Computed properties of Na2Li2V4Se5S3 (Cm)

This crystal was derived from NaLiTa2S4 (P-3m1) by replacing Ta by V, then replacing 62.5% of the S by Se in an ordered pattern.

Method
Structure relaxed by HSE06 in our DFT code. Relaxed separately: r2SCAN (our DFT code) and the machine-learned potential MACE-MPA-0.

Computing times, on virtual CPUs of a shared AMD EPYC server
Method | k-points | One run
HSE06 (our DFT code) | 8×8×8 | 2.1 min on 16 CPUs
r2SCAN (our DFT code) | 8×8×8 | 2.2 min on 4 CPUs
r2SCAN+D3(BJ) (our DFT code) | 8×8×8 | 2.4 min on 2 CPUs
HSE12 (our DFT code) | 4×4×4 | 96 s on 4 CPUs
G0W0@r2SCAN (VASP) | 3×3×3 | not given
MACE-MPA-0 | n/a | under 1 s on 1 CPU
One run is the wall time to compute the 16-atom cell from scratch, at fixed geometry with those k-points, plus any analysis of its bands, orbitals and charges, which differs between methods.

The formation energy's elemental references include the S8 molecule.

Structure
The crystal is monoclinic (Cm). Its primitive cell in POSCAR format:
Na2Li2V4Se5S3
1.0
-3.3414 0 0
0 5.7833 0.0058
1.6707 -2.9054 -13.7716
Li Na Se S V
2 2 5 3 4
Direct
0.7497 0.7497 0.4994
0.2505 0.2493 0.501
0.9958 0.985 0.9916
0.4998 0.5076 0.9996
0.9242 0.2608 0.8483
0.0785 0.7466 0.157
0.5765 0.2407 0.153
0.3117 0.646 0.6234
0.1888 0.8564 0.3776
0.4191 0.7513 0.8382
0.8166 0.149 0.6331
0.6856 0.353 0.3712
0.8683 0.8689 0.7366
0.3676 0.3677 0.7351
0.6335 0.626 0.267
0.1339 0.1419 0.2677

Properties
Property | Method and value
Band gap (eV) | HSE06 gives 0.68, r2SCAN gives 0.34
Formation energy (eV/atom) | HSE06 gives −1.075, r2SCAN gives −1.114, MACE-MPA-0 gives −0.902
Volume per atom (Å³) | HSE06 gives 16.63, r2SCAN gives 17.00, MACE-MPA-0 gives 18.11
Harmonic-mean electron mass (m_e) | r2SCAN gives 0.908
Harmonic-mean hole mass (m_e) | r2SCAN gives 1.19

Stability
At 0 K, PBEsol in our DFT code finds no imaginary vibration at the zone centre. Its HSE06 energy of mixing from NaLiV2S4 and NaLiV2Se4 in the P-3m1 structure is +13 meV/atom.